RbAuCl4 (P21/c)

This crystal was modelled from KAuCl4 (Pc) by replacing K by Rb.

Quantum ESPRESSO relaxed the cell in PBEsol, with GBRV 1.5 ultrasoft PBEsol pseudopotentials, cutoffs of 45 Ry for the orbitals and 360 Ry for the density, and Gaussian smearing of 0.02 eV. That geometry also served for the hybrid HSE06@PBE (GPAW). A copy was also relaxed with the machine-learned potential PET-OMAD-S+D3(BJ).

Computing times, on virtual CPUs of a shared Intel Xeon server
Method | k-points | One run
PBEsol (Quantum ESPRESSO) | 3×2×2 | 3.8 min on 8 CPUs
r2SCAN (VASP) | 3×2×2 | not given
HSE06@PBE (GPAW) | 2×1×1 | not given
PET-OMAD-S+D3(BJ) | n/a | under 1 s on 1 CPU
One run is the wall time to compute the 24-atom cell from scratch, at fixed geometry with those k-points, plus any analysis of its bands, orbitals and charges, which differs between methods.

data_RbAuCl4
_symmetry_space_group_name_H-M 'P21/c'
_symmetry_Int_Tables_number 14
_cell_length_a 9.042
_cell_length_b 6.514
_cell_length_c 12.241
_cell_angle_alpha 90
_cell_angle_beta 93.72
_cell_angle_gamma 90
loop_
_atom_site_label
_atom_site_fract_x
_atom_site_fract_y
_atom_site_fract_z
Cl1 0.1679 0.244 0.0625
Cl2 0.0023 0.3642 0.3277
Cl3 0.3775 0.7139 0.0557
Cl4 0.5924 0.0538 0.1767
Rb1 0.2865 0.0485 0.3182
Au1 0 0 0
Au2 0.5 0 0

Au has 4 Cl at 2.29 Å.

Property | Method and value
Band gap (eV) | PBEsol gives 1.41, HSE06@PBE gives 2.81
Formation energy (eV/atom) | PBEsol gives −0.989, PET-OMAD-S+D3(BJ) gives −1.028
Volume per atom (Å³) | PBEsol gives 29.98, PET-OMAD-S+D3(BJ) gives 26.95
Bulk modulus (GPa) | PET-OMAD-S+D3(BJ) gives 14
Harmonic-mean electron mass (m_e) | PBEsol gives 1.041
Harmonic-mean hole mass (m_e) | PBEsol gives 2.62

In PBEsol the gap is direct; the valence edge is mainly Cl p; the conduction edge is mainly Cl p and Au d. LDA in the program VASP disagrees on the harmonic-mean electron mass, giving 0.739 m_e.

At 0 K, PET-OMAD-S+D3(BJ) finds no imaginary vibration in a supercell of 48 atoms.